Hf3Ti2MoN6 (Pm)

The starting structure is that of TiN (Fm-3m), with 1/2 of the Ti replaced by Hf and 1/6 of the Ti replaced by Mo in one ordered arrangement.

We optimised the atoms and lattice with plane-wave r2SCAN in VASP, keeping the symmetry. For comparison we relaxed it with the machine-learned potential PET-OMAD-S.

Computing times, on virtual CPUs of a shared Intel Xeon server
Method | k-points | One run
r2SCAN (VASP) | 6×10×4 | not given
r2SCAN (GPAW) | 6×10×4 | 13 min on 8 CPUs
rSCAN (VASP) | 6×10×4 | not given
PET-OMAD-S | n/a | under 1 s on 1 CPU
One run is the wall time to compute the 12-atom cell from scratch, at fixed geometry with those k-points, plus any analysis of its bands, orbitals and charges, which differs between methods.

The density of states is a broadened average over interpolated bands, and can be 20% or more from the value at the Fermi level itself.

data_Hf3Ti2MoN6
_symmetry_space_group_name_H-M 'Pm'
_symmetry_Int_Tables_number 6
_cell_length_a 5.449
_cell_length_b 3.117
_cell_length_c 7.543
_cell_angle_alpha 90
_cell_angle_beta 90.04
_cell_angle_gamma 90
loop_
_atom_site_label
_atom_site_fract_x
_atom_site_fract_y
_atom_site_fract_z
N1 0.6525 0 0.1598
N2 0.0005 0 0.4972
N3 0.3497 0 0.8347
N4 0.1809 0.5 0.1736
N5 0.5018 0.5 0.4965
N6 0.8234 0.5 0.8374
Ti1 0.3316 0 0.3354
Ti2 0.4735 0.5 0.0102
Mo1 0.0126 0 0.9941
Hf1 0.6696 0 0.6704
Hf2 0.8361 0.5 0.3146
Hf3 0.1678 0.5 0.6759

At 0 K, PET-OMAD-S finds it unstable, with imaginary vibration in a supercell of 48 atoms (down to 128i cm⁻¹).

Method | Formation energy (eV/atom) | Bulk modulus (GPa) | Density of states within 0.4 eV of E_F (states/eV per atom)
r2SCAN | −1.713 | n/a | 0.36
PET-OMAD-S | −1.662 | 264 | n/a